Relaxed structures: YIn3

Films of YIn3 with (111) faces were cut to different thicknesses. Each has the bulk's composition, and bare surfaces. The in-plane lattice was held at the bulk's, and all atoms relaxed.

The (111) surface of YIn3 (Pm-3m), 5.4 Å film, relaxed in PBE (VASP):
8
Lattice="6.5816 0 0 -3.2908 5.6998 0 0 0 15.6864" pbc="T T F"
In 0 1.757 6.378
In -1.77 4.821 6.378
In 1.77 4.821 6.378
Y 3.291 1.9 6.935
Y 0 3.8 8.752
In 1.521 0.878 9.309
In 5.06 0.878 9.309
In 3.291 3.943 9.309

The (111) surface of YIn3 (Pm-3m), 8.1 Å film, relaxed in PBE (VASP):
12
Lattice="6.5816 0 0 -3.2908 5.6998 0 0 0 18.3727" pbc="T T F"
In 0 1.861 6.351
In -1.679 4.769 6.351
In 1.679 4.769 6.351
Y 3.291 1.9 6.618
In 1.645 0.95 9.186
In 4.936 0.95 9.186
Y 0 3.8 9.186
In 3.291 3.8 9.186
Y 0 0 11.755
In 3.291 0.039 12.022
In 1.679 2.83 12.022
In 4.903 2.83 12.022

The (111) surface of YIn3 (Pm-3m), 10.7 Å film, relaxed in PBE (VASP):
16
Lattice="6.5816 0 0 -3.2908 5.6998 0 0 0 21.0591" pbc="T T F"
In 0 1.879 6.309
In -1.663 4.76 6.309
In 1.663 4.76 6.309
Y 3.291 1.9 6.596
In 1.623 0.937 9.138
In 4.958 0.937 9.138
In 3.291 3.826 9.138
Y 0 3.8 9.257
Y 0 0 11.802
In -1.623 2.863 11.921
In 1.623 2.863 11.921
In 0 5.674 11.921
Y 3.291 1.9 14.463
In 0 1.921 14.75
In -1.627 4.74 14.75
In 1.628 4.74 14.75
